Pd3CuAg2 (P-3m1)

Pd3CuAg2 was derived from PdCu (P2/m) by replacing 66.7% of the Cu by Ag in an ordered pattern.

We optimised the atoms and lattice with plane-wave r2SCAN in our DFT code, keeping the symmetry. For comparison we relaxed it with the hybrid HSE06 (our DFT code) and PBEsol (our DFT code).

Computing times, on virtual CPUs of a shared AMD EPYC server
Method | k-points | One run
r2SCAN (our DFT code) | 10×10×7 | 64 s on 1 CPU
PBEsol (our DFT code) | 10×10×7 | 38 s on 1 CPU
HISS (our DFT code) | 8×8×6 | 56 s on 6 CPUs
HSE06 (our DFT code) | 8×8×6 | 57 s on 6 CPUs
RPA@r2SCAN (VASP) | n/a | not given
One run is the wall time to compute the 6-atom cell from scratch, at fixed geometry with those k-points, plus any analysis of its bands, orbitals and charges, which differs between methods. The RPA's time for a cell covers about twenty starts of its program, on the primitive cell and several k-meshes, which count as one run.

HSE06 tends to make a metal's bands too wide and its moments too large, so a GGA is often nearer to measurement. The density of states is a broadened average over interpolated bands, and can be 20% or more from the value at the Fermi level itself.

Formation energy (eV/atom): r2SCAN gives −0.025, HSE06 gives −0.102, PBEsol gives 0.009
Volume per atom (Å³): r2SCAN gives 15.24, HSE06 gives 15.49, PBEsol gives 14.82
Bulk modulus (GPa): HSE06 gives 128, PBEsol gives 162
Density of states within 0.4 eV of E_F (states/eV per atom): r2SCAN gives 0.82, HSE06 gives 0.29, PBEsol gives 1.02
Shear modulus (GPa): HSE06 gives 31, PBEsol gives 32
Debye temperature from elasticity (K): HSE06 gives 231, PBEsol gives 233

It has no band gap in r2SCAN. It has none in HISS or HSE06 either.

At 0 K, r2SCAN finds no imaginary vibration at the zone centre, though the machine-learned potential SevenNet-0 finds almost no stiffness against one strain. Its r2SCAN energy of mixing from PdCu and PdAg in the Pm-3m structure is +43 meV/atom. The RPA's numerical error is about 5 meV per atom in a crystal with a clear gap and 15 in one without, or at times three times that, so it doesn't resolve smaller differences. In RPA@r2SCAN (VASP), at the r2SCAN geometry, this crystal's formation energy from the elements is −0.037 eV/atom, and its energy of mixing from PdCu and PdAg in the Pm-3m structure is 38.4 meV/atom.

The crystal is trigonal (P-3m1). Its primitive cell in POSCAR format:
Pd3CuAg2
1.0
0.159 0 4.4054
-2.1232 3.1171 2.2822
-4.4328 -3.1365 0.16
Ag Cu Pd
2 1 3
Direct
0.3333 0.3333 0.8255
0 0 0.5078
0.6667 0.6667 0.1667
0 0 0.0177
0.3333 0.3333 0.3156
0.6667 0.6667 0.6667